Computed properties of Al4BAs5 (Imm2)

This crystal was modelled from Al4BSb5 (Imm2; itself made from GaAl4Sb5 by substitution) by replacing Sb by As.

Method
We optimised the atoms and lattice with plane-wave PBEsol in VASP, keeping the symmetry. We then ran the hybrid PBE0@PBE (GPAW) and r2SCAN (VASP) on the result. For comparison we relaxed it with the machine-learned potential SevenNet-0.

Computing times, on virtual CPUs of a shared server
Method | k-points | One run
PBEsol (VASP) | 6×6×6 | not given
r2SCAN (VASP) | 6×6×6 | not given
PBE0@PBE (GPAW) | 3×3×3 | 4 min on 2 CPUs
SevenNet-0 | n/a | under 1 s on 1 CPU
One run is the wall time to compute the 10-atom cell from scratch, at fixed geometry with those k-points, plus any analysis of its bands, orbitals and charges, which differs between methods.

Structure
The crystal is orthorhombic, Imm2 (No. 44), with a = 3.866 Å, b = 19.526 Å, c = 5.533 Å. Its sites are B 2a (0, 0, 0.013); Al 4d (0, 0.4072, 0.004), 4d (0, 0.1941, 0.995); As 2b (0, 1/2, 0.307), 4d (0, 0.0871, 0.234), 4d (0, 0.3000, 0.232). Al has 4 As at 2.42 to 2.47 Å; B has 4 As at 2.09 to 2.24 Å.

Properties
Property | Method and value
Band gap (eV) | PBEsol gives 0.75, PBE0@PBE gives 2.26, r2SCAN gives 1.14
Formation energy (eV/atom) | PBEsol gives −0.258, SevenNet-0 gives −0.300
Volume per atom (Å³) | PBEsol gives 20.88, SevenNet-0 gives 21.42
Bulk modulus (GPa) | SevenNet-0 gives 71
Harmonic-mean electron mass (m_e) | PBEsol gives 0.312
Harmonic-mean hole mass (m_e) | PBEsol gives 0.21

In PBEsol the gap is indirect; the valence edge is mainly As p.

Stability
At 0 K, SevenNet-0 finds no imaginary vibration in a supercell of 80 atoms.